Crystal record: Mg2CrMoN4 (P-6m2)

Mg2CrMoN4 was modelled from MgMoN2 (P63/mmc) by making a 1 + 1 superlattice of Mo and Cr (0001) planes.

Method
r2SCAN: meta-GGA DFT (VASP), gave the structure
HSE06: hybrid DFT (VASP), at the r2SCAN geometry
RPA@r2SCAN: random-phase approximation (VASP), at the r2SCAN geometry

Computing times, on virtual CPUs of a shared Intel Xeon server
Method | k-points | One run
r2SCAN (VASP) | 16×16×4 | not given
r2SCAN (GPAW) | 16×16×4 | 2.5 min on 8 CPUs
SCAN (GPAW) | 16×16×4 | 5 min on 4 CPUs
r2SCAN-L (VASP) | 16×16×4 | not given
HSE06 (VASP) | 16×16×4 | not given
RPA@r2SCAN (VASP) | n/a | not given
PBEsol+DMFT (w2dynamics) | 16×16×4 | not given
One run is the wall time to compute the 8-atom cell from scratch, at fixed geometry with those k-points, plus any analysis of its bands, orbitals and charges, which differs between methods. HSE06 (VASP) takes its exact exchange from every second k-point along each axis. The RPA's time for a cell covers about twenty starts of its program, on the primitive cell and several k-meshes, which count as one run. DMFT's k-points and times are for primitive cells, which can have fewer atoms, and one run covers its bands and all the iterations of its loop.

The properties listed below are for a state with no moment on Cr. The RPA's numerical error is about 5 meV per atom in a crystal with a clear gap and 15 in one without, or at times three times that, so it doesn't resolve smaller differences. Its formation energies count from magnetic elements whose own energies can be 0.1 to 0.2 eV per atom off. HSE06 tends to make a metal's bands too wide and its moments too large, so a GGA is often nearer to measurement. The density of states is a broadened average over interpolated bands, and can be 20% or more from the value at the Fermi level itself.

Properties
Property | Method and value
Formation energy (eV/atom) | r2SCAN gives −0.952, RPA@r2SCAN gives −0.847
Volume per atom (Å³) | r2SCAN gives 9.15
Density of states within 0.4 eV of E_F (states/eV per atom) | r2SCAN gives 0.09, HSE06 gives 0.04

It has no band gap in r2SCAN, and the states at the Fermi level are mainly Cr d. It has none in HSE06 either. Dynamical mean-field theory (PBEsol+DMFT in w2dynamics; U = 5.7 eV and J = 0.7 eV on Cr d; a static U of 6 eV on N p) describes the paramagnet at 600 K. Such results depend on U and J, and some true Mott insulators stay metals. The paramagnet is a Fermi liquid. It has a mass enhancement of 1.3 and no large unscreened d moment.

Stability
At 0 K, the machine-learned potential PET-OMat-S finds no imaginary vibration in a supercell of 32 atoms.

Structure
data_Mg2CrMoN4
_symmetry_space_group_name_H-M 'P-6m2'
_symmetry_Int_Tables_number 187
_cell_length_a 2.856
_cell_length_b 2.856
_cell_length_c 10.354
_cell_angle_alpha 90
_cell_angle_beta 90
_cell_angle_gamma 120
loop_
_atom_site_label
_atom_site_fract_x
_atom_site_fract_y
_atom_site_fract_z
N1 0.6667 0.3333 0.3745
N2 0.3333 0.6667 0.1143
Mg1 0 0 0.2438
Cr1 0.6667 0.3333 0
Mo1 0.3333 0.6667 0.5